Relaxed structures: AuLi2

The crystal structure of AuLi2 was changed from Immm to I41/amd or Pnma. The composition was held, and the atoms and the lattice relaxed within each structure's symmetry.

AuLi2 (Immm), relaxed in PBEsol (VASP):
{"group": "Immm", "cell": {"a": 2.767, "b": 3.942, "c": 8.148}, "sites": [["Au", "2a", 0, 0, 0], ["Li", "4i", 0, 0, 0.3399]]}

AuLi2 (Immm), relaxed in MS-PBEl (VASP):
{"group": "Immm", "cell": {"a": 2.764, "b": 3.988, "c": 8.203}, "sites": [["Au", "2a", 0, 0, 0], ["Li", "4i", 0, 0, 0.3419]]}

AuLi2 (I41/amd), relaxed in r2SCAN (VASP):
{"group": "I4_1/amd", "origin": 2, "cell": {"a": 3.881, "c": 24.146}, "sites": [["Au", "8e", 0, 0.25, 0.7957], ["Li", "8e", 0, 0.25, 0.1235], ["Li", "8e", 0, 0.25, 0.2859]]}

AuLi2 (I41/amd), relaxed in PBEsol (VASP):
{"group": "I4_1/amd", "origin": 2, "cell": {"a": 3.885, "c": 23.786}, "sites": [["Au", "8e", 0, 0.25, 0.7951], ["Li", "8e", 0, 0.25, 0.124], ["Li", "8e", 0, 0.25, 0.2863]]}

AuLi2 (I41/amd), relaxed in MS-PBEl (VASP):
{"group": "I4_1/amd", "origin": 2, "cell": {"a": 3.926, "c": 23.805}, "sites": [["Au", "8e", 0, 0.25, 0.7946], ["Li", "8e", 0, 0.25, 0.1236], ["Li", "8e", 0, 0.25, 0.2858]]}

AuLi2 (Pnma), relaxed in r2SCAN (VASP) (doubtful):
{"group": "Pnma", "cell": {"a": 5.406, "b": 4.161, "c": 7.989}, "sites": [["Au", "4c", 0.1599, 0.25, 0.5894], ["Li", "4c", 0.0776, 0.25, 0.2588], ["Li", "4c", 0.1604, 0.25, 0.9231]]}

AuLi2 (Pnma), relaxed in PBEsol (VASP):
{"group": "Pnma", "cell": {"a": 5.395, "b": 4.099, "c": 8.013}, "sites": [["Au", "4c", 0.1517, 0.25, 0.5876], ["Li", "4c", 0.0895, 0.25, 0.2557], ["Li", "4c", 0.1545, 0.25, 0.9206]]}

AuLi2 (Pnma), relaxed in MS-PBEl (VASP):
{"group": "Pnma", "cell": {"a": 5.444, "b": 4.145, "c": 8.037}, "sites": [["Au", "4c", 0.154, 0.25, 0.5886], ["Li", "4c", 0.0757, 0.25, 0.2599], ["Li", "4c", 0.1585, 0.25, 0.9253]]}
